Cubic Pu4BiPb3 from first principles

This crystal was derived from PuBi (Fm-3m) by replacing 75% of the Bi by Sb in an ordered pattern, then replacing Sb by Pb.

How was it computed?
PBEsol: plane-wave DFT (our DFT code), gave the structure
HSE06: hybrid DFT (our DFT code), at the PBEsol geometry

Computing times, on virtual CPUs of a shared AMD EPYC server
Method | k-points | One run
PBEsol (our DFT code) | 6×6×6 | 1.8 min on 2 CPUs
v2-sregTM (VASP) | 6×6×6 | not given
HSE06 (our DFT code) | 5×5×5 | 3.4 min on 16 CPUs
One run is the wall time to compute the 8-atom cell from scratch, at fixed geometry with those k-points, plus any analysis of its bands, orbitals and charges, which differs between methods.

A machine-learned potential finds that this structure, once disturbed, distorts and gains at least 249 meV per atom. In compounds of U, Np and Pu the orbital moment opposes the spin and is usually the larger, so a spin moment doesn't compare with a measured moment. Several 5f metals to which DFT gives moments, such as δ-Pu and UAl2, really have no magnetic order. Spin-orbit coupling is strong in a 5f shell, and a method leaves it out unless its name or settings say otherwise. Spin-orbit coupling splits 5f bands by about 1 eV, so the gaps, masses and densities of states of a method without it are rough. Energies that count from Pu use its fcc form with parallel spins, and not the stable α phase. PBEsol: Without a Hubbard U, the 5f levels lie too near the Fermi level, and PBEsol's volumes for magnetic 5f compounds are typically 4 to 5% below the measured ones. HSE06: A partly filled 5f shell can settle in one of several states, which need not be the lowest, nor the same in every cell. HSE06 tends to make a metal's bands too wide and its moments too large, so a GGA is often nearer to measurement. The density of states is a broadened average over interpolated bands, and can be 20% or more from the value at the Fermi level itself. Bulk Pu4BiPb3 was computed with parallel spins. At its relaxed geometry under PBEsol, the lower of two antiparallel starts ends about 120 meV per magnetic atom lower, so the moment, gap and stability given are not the ground state's.

Where are the atoms?
The crystal is cubic (Pm-3m). Its primitive cell in fractional coordinates:
a, b, c = 6.299, 6.299, 6.299 Å; α, β, γ = 90°, 90°, 90°
Pb 0.5 0.5 0.5
Pb 0 0.5 0
Pb 0 0 0.5
Bi 0.5 0 0
Pu 0 0 0
Pu 0 0.5 0.5
Pu 0.5 0 0.5
Pu 0.5 0.5 0

What is known of its stability?
At 0 K, PBEsol finds almost no stiffness against one strain.

What does the calculation predict?
Property | PBEsol | HSE06
Formation energy (eV/atom) | −0.020 | n/a
Spin moment per atom (μB) | 2.67 | 2.72
Volume per atom (Å³) | 31.25 | n/a
Density of states at E_F (states/eV per atom) | 5.17 | 0.84

It has no band gap in PBEsol, and the states at the Fermi level are mainly Pu f. It has none in HSE06 either. In VASP, PBEsol gives a formation energy of 0.041 eV/atom. rVV10 in our DFT code disagrees on the volume per atom, giving 33.98 Å³. r2SCAN in our DFT code has no result, as it didn't converge within the allowed steps.